MnFe2CoB2 (Cmm2)

The starting structure is that of Fe2B (I4/mcm), with 1/4 of the Fe replaced by Mn and 1/4 of the Fe replaced by Co in one ordered arrangement.

How was it computed?
VASP relaxed the cell in PBEsol, with PBE PAW potentials (B, Mn_pv, Fe, Co), a 520 eV cutoff, Gaussian smearing of 0.1 eV. A copy was also relaxed with the machine-learned potential SevenNet-l3i5 and r2SCAN (GPAW).

Computing times, on virtual CPUs of a shared server
Method | k-points | One run
PBEsol (VASP) | 9×9×5 | not given
r2SCAN (GPAW) | 9×9×5 | 21 min on 8 CPUs
SevenNet-l3i5 | n/a | 1.8 s on 1 CPU
One run is the wall time to compute the 12-atom cell from scratch, at fixed geometry with those k-points, plus any analysis of its bands, orbitals and charges, which differs between methods.

The density of states is a broadened average over interpolated bands, and can be 20% or more from the value at the Fermi level itself. The formation energy's elemental references include antiferromagnetic fcc Mn. The spins were started parallel, and another order may lie lower.

Where are the atoms?
The crystal is orthorhombic, Cmm2 (No. 35), with a = 4.104 Å, b = 7.120 Å, c = 6.992 Å. Its sites are B 4c (1/4, 1/4, 0.999), 4c (1/4, 1/4, 0.501); Mn 2a (0, 0, 0.911), 2b (0, 1/2, 0.088); Fe 4e (0, 0.164, 0.250), 2b (0, 1/2, 0.414), 2a (0, 0, 0.587); Co 4e (0, 0.336, 0.749).

What is known of its stability?
At 0 K, SevenNet-l3i5 finds no imaginary vibration in a supercell of 48 atoms.

What does the calculation predict?
Formation energy (eV/atom): PBEsol gives −0.375, SevenNet-l3i5 gives −0.347
Spin moment per atom (μB): PBEsol gives 0.79, r2SCAN gives 1.45
Volume per atom (Å³): PBEsol gives 8.51, SevenNet-l3i5 gives 8.90
Bulk modulus (GPa): SevenNet-l3i5 gives 247
Density of states within 0.4 eV of E_F (states/eV per atom): PBEsol gives 0.94, r2SCAN gives 0.55

It has no band gap in PBEsol, and the states at the Fermi level are mainly Fe d, Mn d and Co d. PBEsol in the program GPAW has no result, as it didn't converge within the allowed steps.